SnCdS2 (P-3m1)

This crystal was derived from SnHgS2 (P-3m1) by replacing Hg by Cd.

We optimised the atoms and lattice with plane-wave PBEsol in VASP, keeping the symmetry. We then ran the hybrid HSE06 (VASP) on the result. For comparison we relaxed it with the machine-learned potential PET-OMat-S and r2SCAN (VASP).

Computing times, on virtual CPUs of a shared Intel Xeon server
Method | k-points | One run
PBEsol (VASP) | 11×11×4 | 30 s on 1 CPU
r2SCAN (VASP) | 11×11×4 | 2.8 min on 1 CPU
MVS (VASP) | 11×11×4 | 4.5 min on 1 CPU
HSE06 (VASP) | 6×6×2 | 3.5 min on 4 CPUs
B1WC (VASP) | 7×7×3 | 2.1 min on 16 CPUs
RPA@r2SCAN (VASP) | n/a | 55 min on 16 CPUs
PET-OMat-S | n/a | under 1 s on 1 CPU
One run is the wall time to compute the 4-atom cell from scratch, at fixed geometry with those k-points, plus any analysis of its bands, orbitals and charges, which differs between methods. Semilocal runs correct the energies, forces and stresses of B1WC (VASP) for a coarse k-mesh, and a single run's time leaves them out. The RPA's time for a cell covers about twenty starts of its program, on the primitive cell and several k-meshes, which count as one run.

The cell's proportions changed by 41% as it relaxed. A machine-learned potential finds that this structure, once disturbed, distorts and gains at least 55 meV per atom. The formation energy's elemental references include the S8 molecule.

The crystal is trigonal (P-3m1). Its primitive cell in POSCAR format:
SnCdS2
1.0
3.8963 0 0
-1.9481 3.3743 0
0 0 6.7344
S Sn Cd
2 1 1
Direct
0.3333 0.6667 0.2294
0.6667 0.3333 0.7706
0 0 0.5
0 0 0

Property | Method and value
Band gap (eV) | PBEsol gives 0.02, HSE06 gives 0.61, r2SCAN gives 0.36
Formation energy (eV/atom) | PBEsol gives −0.435, PET-OMat-S gives −0.411, r2SCAN gives −0.486
Volume per atom (Å³) | PBEsol gives 22.13, PET-OMat-S gives 23.24, r2SCAN gives 22.84
Bulk modulus (GPa) | PBEsol gives 70, PET-OMat-S gives 61, r2SCAN gives 68
Harmonic-mean electron mass (m_e) | r2SCAN gives 0.283
Harmonic-mean hole mass (m_e) | r2SCAN gives 0.50
Shear modulus (GPa) | PBEsol gives 27, PET-OMat-S gives 21, r2SCAN gives 27
Debye temperature from elasticity (K) | PBEsol gives 261, PET-OMat-S gives 233, r2SCAN gives 262

At 0 K, PBEsol finds no imaginary vibration at the zone centre, though PET-OMat-S finds it unstable, with imaginary vibration in a supercell of 32 atoms (down to 69i cm⁻¹). The RPA's numerical error is about 5 meV per atom in a crystal with a clear gap and 15 in one without, or at times three times that, so it doesn't resolve smaller differences. In RPA@r2SCAN (VASP), at the PBEsol geometry and so with some strain energy, this crystal's formation energy from the elements is −0.560 eV/atom.